Computed properties of Zr2CoSb (P21/m)

The starting structure is a calculated one from the Alexandria database (agm002206697).

Method
We optimised the atoms and lattice with plane-wave r2SCAN in our DFT code, keeping the symmetry. We then ran PBEsol+SOC (VASP) on the result. For comparison we relaxed it with the hybrid HSE06 (our DFT code) and PBEsol (our DFT code).

Computing times, on virtual CPUs of a shared AMD EPYC server
Method | k-points | One run
r2SCAN (our DFT code) | 7×9×5 | 98 s on 1 CPU
PBEsol (our DFT code) | 7×9×5 | 60 s on 1 CPU
PBEsol+SOC (VASP) | 7×9×5 | not given
r2SCAN (our DFT code, second run) | 7×9×5 | 56 s on 1 CPU
HSE06 (our DFT code) | 6×7×4 | 1.7 min on 4 CPUs
HISS (our DFT code) | 6×7×4 | 73 s on 4 CPUs
PBEsol+DMFT (w2dynamics) | 10×6×6 | not given
One run is the wall time to compute the 8-atom cell from scratch, at fixed geometry with those k-points, plus any analysis of its bands, orbitals and charges, which differs between methods. DMFT's k-points and times are for primitive cells, which can have fewer atoms, and one run covers its bands and all the iterations of its loop.

The properties listed below are for a state with no moment on Co. HSE06 tends to make a metal's bands too wide and its moments too large, so a GGA is often nearer to measurement. The density of states is a broadened average over interpolated bands, and can be 20% or more from the value at the Fermi level itself.

Properties
Property | Method and value
Formation energy (eV/atom) | r2SCAN gives −0.571, HSE06 gives −0.508, PBEsol gives −0.603
Volume per atom (Å³) | r2SCAN gives 19.78, HSE06 gives 19.57, PBEsol gives 19.19
Bulk modulus (GPa) | r2SCAN gives 125, PBEsol gives 132
Density of states at E_F (states/eV per atom) | r2SCAN gives 0.68, HSE06 gives 0.48, PBEsol gives 0.77, PBEsol+SOC gives 0.80
Shear modulus (GPa) | r2SCAN gives 63, PBEsol gives 60
Debye temperature from elasticity (K) | r2SCAN gives 352, PBEsol gives 343
Highest phonon at Γ (cm⁻¹) | HSE06 gives 232, PBEsol gives 231

It has no band gap in r2SCAN, and the states at the Fermi level are mainly Zr d and Co d. It has none in HSE06 or HISS either. Dynamical mean-field theory (PBEsol+DMFT in w2dynamics; U = 7.3 eV and J = 0.88 eV on Co d; a static U of 2 eV on Sb p) describes the paramagnet at 600 K. Such results depend on U and J, and some true Mott insulators stay metals. The paramagnet is a Fermi liquid. It has a mass enhancement of 1.1 and no large unscreened d moment.

Stability
At 0 K, PBEsol finds no imaginary vibration at the zone centre.

Structure
The crystal is monoclinic (P21/m). Its primitive cell in extended XYZ format, in Å:
8
Lattice="5.6552 0 0.0216 0 3.7734 0 -2.4513 0 7.407" pbc="T T T"
Co -1.311 2.83 5.891
Co 4.515 0.943 1.538
Zr -0.016 2.83 2.973
Zr 3.22 0.943 4.456
Zr 1.963 2.83 7.042
Zr 1.241 0.943 0.387
Sb 2.809 2.83 2.156
Sb 0.395 0.943 5.272